Relaxed structures: MgZnSe2

The Mg and Zn atoms of MgZnSe2 were arranged in different patterns on the sites that they share. All patterns used one cell of 16 atoms with 8 of these sites, and the atoms and the lattice relaxed.

MgZnSe2 (Pmc21), relaxed in SG4 (VASP):
{"group": "Pmc2_1", "cell": {"a": 4.078, "b": 7.116, "c": 6.67}, "sites": [["Mg", "2b", 0.5, 0.3294, 0.4972], ["Se", "2a", 0, 0.1554, 0.3632], ["Se", "2b", 0.5, 0.3258, 0.8827], ["Zn", "2a", 0, 0.1637, 0.9964]]}

MgZnSe2 (P1), relaxed in PBEsol (VASP):
16
Lattice="-4.0846 0.0004 -6.6701 4.1154 -0.018 -6.689 4.1158 -7.0928 -0.0188" pbc="T T T"
Zn 2.091 -4.776 -10.06
Mg 0.017 -1.22 -9.954
Se 2.148 -2.451 -9.262
Se 4.059 -5.912 -9.112
Mg 0.043 -5.95 -6.704
Mg 2.085 -2.413 -6.704
Zn 4.111 -5.941 -6.649
Zn -2.047 -2.385 -6.63
Se 6.133 -4.751 -5.859
Se 2.124 -4.794 -5.832
Se 4.166 -1.256 -5.832
Se -0.025 -1.195 -5.84
Zn 0.018 -1.221 -3.371
Mg 2.06 -4.757 -3.284
Se 4.19 -5.988 -2.592
Se 1.986 -2.356 -2.423

MgZnSe2 (P1), relaxed in r2SCAN (VASP):
16
Lattice="-4.0984 -0.0003 -6.6947 4.1184 -0.0101 -6.707 4.1169 -7.1087 -0.0116" pbc="T T T"
Zn 2.086 -4.776 -10.082
Mg 0.006 -1.217 -9.995
Se 2.134 -2.439 -9.279
Se 4.065 -5.925 -9.142
Mg 0.032 -5.967 -6.722
Zn 4.107 -5.955 -6.663
Zn -2.06 -2.396 -6.651
Mg 2.082 -2.417 -6.722
Se 6.141 -4.762 -5.868
Se -0.025 -1.202 -5.856
Se 2.108 -4.799 -5.849
Se 4.158 -1.249 -5.849
Zn 0.017 -1.216 -3.375
Mg 2.055 -4.766 -3.3
Se 4.182 -5.988 -2.584
Se 1.997 -2.366 -2.435

MgZnSe2 (P1), relaxed in SG4 (VASP):
16
Lattice="-4.0828 0.0008 -6.6555 4.1142 -0.0184 -6.6747 4.1151 -7.0889 -0.0189" pbc="T T T"
Zn 2.09 -4.771 -10.039
Mg 0.019 -1.219 -9.93
Se 2.148 -2.448 -9.242
Se 4.058 -5.907 -9.096
Mg 0.044 -5.947 -6.686
Mg 2.085 -2.412 -6.687
Zn 4.11 -5.941 -6.636
Zn -2.046 -2.387 -6.617
Se 2.125 -4.792 -5.819
Se 6.132 -4.75 -5.85
Se 4.166 -1.257 -5.819
Se -0.024 -1.196 -5.831
Zn 0.017 -1.218 -3.364
Mg 2.06 -4.754 -3.274
Se 4.19 -5.983 -2.586
Se 1.984 -2.354 -2.421

MgZnSe2 (Pmn21), relaxed in HSE06 (VASP):
{"group": "Pmn2_1", "cell": {"a": 4.112, "b": 7.167, "c": 6.699}, "sites": [["Mg", "2a", 0, 0.9139, 0.9967], ["Se", "2a", 0, 0.5747, 0.8684], ["Se", "2a", 0, 0.9066, 0.379], ["Zn", "2a", 0, 0.5803, 0.4972]]}

MgZnSe2 (Pmn21), relaxed in r2SCAN (VASP):
{"group": "Pmn2_1", "cell": {"a": 4.094, "b": 7.147, "c": 6.681}, "sites": [["Mg", "2a", 0, 0.9144, 0.9968], ["Se", "2a", 0, 0.5747, 0.8677], ["Se", "2a", 0, 0.9047, 0.3793], ["Zn", "2a", 0, 0.5789, 0.4974]]}

MgZnSe2 (Pmn21), relaxed in SG4 (VASP):
{"group": "Pmn2_1", "cell": {"a": 4.077, "b": 7.144, "c": 6.636}, "sites": [["Mg", "2a", 0, 0.9134, 0.9952], ["Se", "2a", 0, 0.5731, 0.8679], ["Se", "2a", 0, 0.9025, 0.3803], ["Zn", "2a", 0, 0.5784, 0.4979]]}

MgZnSe2 (Cm), relaxed in HSE06 (VASP):
{"group": "Cm", "cell": {"a": 7.131, "b": 4.117, "c": 6.734, "beta": 90.01}, "sites": [["Mg", "2a", 0.3291, 0.5, 0.4968], ["Se", "2a", 0.1624, 0, 0.3653], ["Se", "2a", 0.3289, 0.5, 0.8808], ["Zn", "2a", 0.1623, 0, 0.9983]]}

MgZnSe2 (started in Cm), relaxed in PBEsol (VASP):
{"group": "P3m1", "cell": {"a": 4.086, "c": 6.712}, "sites": [["Mg", "1a", 0, 0, 0.4979], ["Se", "1a", 0, 0, 0.8828], ["Se", "1b", "1/3", "2/3", 0.3623], ["Zn", "1b", "1/3", "2/3", 0.9982]]}

MgZnSe2 (Cm), relaxed in r2SCAN (VASP):
{"group": "Cm", "cell": {"a": 7.103, "b": 4.1, "c": 6.721, "beta": 90.0}, "sites": [["Mg", "2a", 0.3289, 0.5, 0.503], ["Se", "2a", 0.1622, 0, 0.6358], ["Se", "2a", 0.3291, 0.5, 0.1187], ["Zn", "2a", 0.1624, 0, 0.0013]]}

MgZnSe2 (started in Cm), relaxed in SG4 (VASP):
{"group": "P3m1", "cell": {"a": 4.083, "c": 6.7}, "sites": [["Mg", "1a", 0, 0, 0.498], ["Se", "1a", 0, 0, 0.8829], ["Se", "1b", "1/3", "2/3", 0.3625], ["Zn", "1b", "1/3", "2/3", 0.9979]]}
